Crystal record: SrCu4In (F-43m)

SrCu4In was built from CaCu4In (F-43m) by replacing Ca by Sr.

Structure relaxed by r2SCAN in our DFT code. Relaxed separately: PBEsol (our DFT code).

Computing times, on virtual CPUs of a shared AMD EPYC server
Method | k-points | One run
r2SCAN (our DFT code) | 9×9×9 | 48 s on 1 CPU
PBEsol (our DFT code) | 9×9×9 | 22 s on 1 CPU
MS-PBEl (VASP) | 9×9×9 | not given
LAK (VASP) | 9×9×9 | not given
HSE06 (our DFT code) | 9×9×9 | 64 s on 8 CPUs
One run is the wall time to compute the 6-atom cell from scratch, at fixed geometry with those k-points, plus any analysis of its bands, orbitals and charges, which differs between methods.

The plasma energy is the unscreened one, from the bands' slopes on the Fermi surface, which was sampled on a fine grid of its own, and not on the k-mesh. It is not the plasmon's energy, which is shifted by transitions between bands. Among metals that have been measured, Drude fits to optical data mostly come within 10% of such values for simple and noble metals. They are up to about 40% lower for transition metals and their compounds, and lower still for strongly correlated ones. The resistivity is only the part that phonons cause in a perfect, ordered crystal, by the Boltzmann equation with harmonic phonons and no thermal expansion. In tests, half of 74 compounds measured 1.1 to 2 times r2SCAN's value, or 1.2 to 2.1 times PBEsol's, in part from their defects. A quarter measured more, carbides often several times as much, and a few about a third less than was computed.

Formation energy (eV/atom): r2SCAN gives −0.078, PBEsol gives −0.079
Volume per atom (Å³): r2SCAN gives 16.55, PBEsol gives 16.12
Resistivity from phonons at 300 K (mean over directions), in μΩ cm: r2SCAN gives 17.9, PBEsol gives 16.6
Drude plasma energy (mean over directions), in eV: r2SCAN gives 4.78, PBEsol gives 4.73

It has no band gap in r2SCAN, and the states at the Fermi level are mainly In p and Cu d. It has none in HSE06 either.

At 0 K, r2SCAN finds no imaginary vibration in a supercell of 48 atoms.

data_SrCu4In
_symmetry_space_group_name_H-M 'F-43m'
_symmetry_Int_Tables_number 216
_cell_length_a 7.351
_cell_length_b 7.351
_cell_length_c 7.351
_cell_angle_alpha 90
_cell_angle_beta 90
_cell_angle_gamma 90
loop_
_atom_site_label
_atom_site_fract_x
_atom_site_fract_y
_atom_site_fract_z
Sr1 0 0 0
Cu1 0.1232 0.1232 0.6232
In1 0.25 0.25 0.25